Relaxed structures: BaBiSe3

One point defect at a time was put into BaBiSe3: Se vacancy (4-fold site); Se-on-Bi antisite; Ba interstitial. The perfect cell has 30 atoms. Its lattice was held, and the atoms relaxed.

A neutral Se vacancy (4-fold site) in BaBiSe3 (P-1), 30-atom cell, relaxed in r2SCAN:
29
Lattice="-4.9332 -2.9205 -7.5393 2.8986 5.8409 -7.616 7.8318 -8.7614 -0.0767" pbc="T T T"
Bi 3.004 -2.895 -14.272
Ba -1.184 2.709 -12.869
Se 1.896 -2.726 -11.869
Se 6.813 -3.116 -10.894
Se -1.114 0.043 -10.906
Ba 1.987 -5.802 -10.172
Ba 2.06 0.212 -9.816
Se 2.743 -8.793 -8.76
Se 2.752 -2.878 -8.812
Bi 5.704 -2.946 -8.491
Bi -2.157 -0.019 -8.456
Se 5.417 0.006 -8.326
Se -2.443 -2.911 -8.12
Se 5.313 -5.849 -8.012
Se 2.904 2.921 -7.569
Se 0.493 -5.833 -7.137
Se 0.42 -0.009 -6.951
Se 8.222 -2.926 -6.898
Bi 7.858 -5.862 -6.7
Bi 0.134 -2.901 -6.614
Se 3.066 -2.889 -6.386
Se 3.055 -8.803 -6.334
Ba 3.707 0.274 -5.41
Ba 3.83 -5.88 -4.975
Se 6.976 -5.961 -4.162
Se -0.907 -2.963 -4.163
Se 3.775 -2.8 -3.447
Ba -0.796 -0.274 -2.12
Bi 2.888 -2.9 -0.91

A neutral Se vacancy (4-fold site) in BaBiSe3 (P-1), 30-atom cell, relaxed in PBEsol:
29
Lattice="-4.8291 -2.9001 -7.3865 2.8328 5.8002 -7.4586 7.6613 -8.6999 -0.072" pbc="T T T"
Bi 2.961 -2.876 -13.988
Ba -1.156 2.694 -12.578
Se 1.842 -2.702 -11.572
Se 6.669 -3.097 -10.72
Se -1.096 0.032 -10.724
Ba 1.977 -5.766 -9.979
Ba 2.006 0.207 -9.643
Se 2.647 -2.849 -8.677
Se 2.636 -8.739 -8.609
Bi 5.55 -2.923 -8.304
Bi -2.132 -0.016 -8.266
Se 5.279 0.006 -8.182
Se -2.424 -2.898 -7.961
Se 5.131 -5.81 -7.861
Se 2.839 2.9 -7.417
Se 0.548 -5.79 -6.974
Se 0.441 -0.002 -6.802
Se 8.06 -2.906 -6.721
Bi 7.68 -5.822 -6.562
Bi 0.149 -2.884 -6.496
Se 3.032 -8.751 -6.157
Se 3.042 -2.861 -6.225
Ba 3.623 0.269 -5.3
Ba 3.7 -5.834 -4.856
Se 6.789 -5.936 -4.023
Se -0.888 -2.931 -4.038
Se 3.716 -2.765 -3.424
Ba -0.778 -0.27 -2.071
Bi 2.826 -2.877 -0.885

A neutral Se-on-Bi antisite in BaBiSe3 (P-1), 30-atom cell, relaxed in r2SCAN:
30
Lattice="-4.9332 -2.9205 -7.5393 2.8986 5.8409 -7.616 7.8318 -8.7614 -0.0767" pbc="T T T"
Bi 3.063 -2.937 -14.342
Ba -1.241 2.899 -12.664
Se 2.088 -2.948 -11.859
Se 6.497 -2.908 -11.022
Se -1.033 -0.001 -10.936
Ba 2.049 -5.877 -10.016
Ba 2.104 -0.01 -9.991
Se 2.825 -8.874 -8.893
Se 2.841 3.05 -8.893
Se 2.646 -2.933 -8.729
Bi 5.567 -2.898 -8.498
Bi -2.032 0.063 -8.451
Se 5.278 -5.864 -8.221
Se 5.295 -0.01 -8.178
Se -2.198 -2.936 -7.837
Se 8.25 -2.921 -7.218
Se 0.477 -5.969 -6.995
Se 0.43 0.13 -7.019
Bi 7.933 -5.829 -6.855
Se -0.101 -2.916 -6.561
Se 3.091 -8.817 -6.484
Se 3.045 2.945 -6.485
Se 2.949 -2.893 -6.346
Ba 3.726 -5.82 -5.223
Ba 3.87 -0.004 -5.174
Se 6.904 -5.805 -4.386
Se -0.859 -2.934 -4.337
Se 3.859 -2.908 -3.337
Ba 6.708 -8.717 -2.678
Bi 2.925 -2.971 -0.853

A neutral Ba interstitial in BaBiSe3 (P-1), 30-atom cell, relaxed in r2SCAN:
31
Lattice="-4.9332 -2.9205 -7.5393 2.8986 5.8409 -7.616 7.8318 -8.7614 -0.0767" pbc="T T T"
Ba -1.245 2.735 -14.114
Bi 3.262 -3.181 -13.901
Se -1.001 0.366 -11.608
Se 2.068 -3.275 -11.36
Ba 2.128 -0.045 -10.63
Se 6.669 -2.381 -10.519
Ba 7.306 -5.504 -10.209
Ba 2.166 -6.069 -9.415
Se 2.681 2.863 -9.28
Se -2.374 -2.646 -9.23
Bi -2.331 0.108 -9.165
Se 2.627 -2.811 -8.731
Se 2.656 -9.124 -8.121
Se 5.108 -5.764 -7.9
Bi -1.628 -5.716 -7.853
Bi 5.367 -2.764 -7.925
Se 0.051 0.126 -7.906
Se 5.64 -0.022 -7.585
Se 8.284 -3.252 -7.471
Bi -0.189 -2.917 -7.293
Se 2.944 2.561 -6.889
Bi 7.929 -5.893 -6.68
Se 0.629 -6.239 -6.317
Se 2.826 -2.754 -6.18
Se 3.224 -8.876 -5.252
Ba 3.889 -5.608 -4.894
Se -1.28 -2.571 -4.856
Ba 3.951 -0.092 -4.735
Se 7.187 -5.625 -4.13
Se 4.074 -3.02 -2.853
Ba 7.135 -8.542 -2.84

A neutral Ba interstitial in BaBiSe3 (P-1), 30-atom cell, relaxed in PBEsol:
31
Lattice="-4.8291 -2.9001 -7.3865 2.8328 5.8002 -7.4586 7.6613 -8.6999 -0.072" pbc="T T T"
Ba -1.18 2.743 -13.815
Bi 3.123 -3.147 -13.679
Se -0.992 0.378 -11.324
Se 1.97 -3.235 -11.147
Se 6.558 -2.409 -10.353
Ba 2.09 -0.035 -10.404
Ba 7.15 -5.469 -9.935
Ba 2.058 -5.975 -9.24
Se -2.307 -2.636 -9.03
Se 2.664 2.824 -9.036
Bi -2.256 0.116 -8.864
Se 2.557 -2.789 -8.583
Se 2.573 -9.033 -8.029
Bi -1.727 -5.694 -7.791
Bi 5.293 -2.746 -7.79
Se 4.963 -5.718 -7.698
Se 0.153 0.058 -7.588
Se 5.413 0.038 -7.506
Se 8.155 -3.228 -7.357
Bi -0.104 -2.924 -7.088
Se 2.943 2.583 -6.608
Bi 7.775 -5.865 -6.511
Se 0.553 -6.163 -6.239
Se 2.746 -2.76 -6.019
Se 3.149 -8.785 -5.324
Ba 3.791 -5.595 -4.766
Ba 3.804 -0.06 -4.664
Se -1.219 -2.629 -4.644
Se 7.055 -5.605 -3.958
Se 3.931 -2.943 -2.94
Ba -0.641 0.147 -2.757
